Relaxed structures: PbZrO3

In PbZrO3, every Pb atom was replaced by Sr or Ba. Each began in the structure of PbZrO3, and the atoms and the lattice relaxed within its symmetry.

SrZrO3 (P4mm), unstable to distortion according to a learned potential, relaxed in PBEsol (GPAW):
{"group": "P4mm", "cell": {"a": 4.108, "c": 4.177}, "sites": [["O", "1b", 0.5, 0.5, 0.0316], ["O", "2c", 0, 0.5, 0.5045], ["Sr", "1a", 0, 0, 0.0973], ["Zr", "1b", 0.5, 0.5, 0.5523]]}

BaZrO3 (P4mm), held on the lattice of PbZrO3, relaxed in PBEsol (GPAW):
{"group": "P4mm", "cell": {"a": 4.105, "c": 4.251}, "sites": [["Ba", "1a", 0, 0, 0.0376], ["O", "1b", 0.5, 0.5, 0.0381], ["O", "2c", 0, 0.5, 0.5384], ["Zr", "1b", 0.5, 0.5, 0.5377]]}
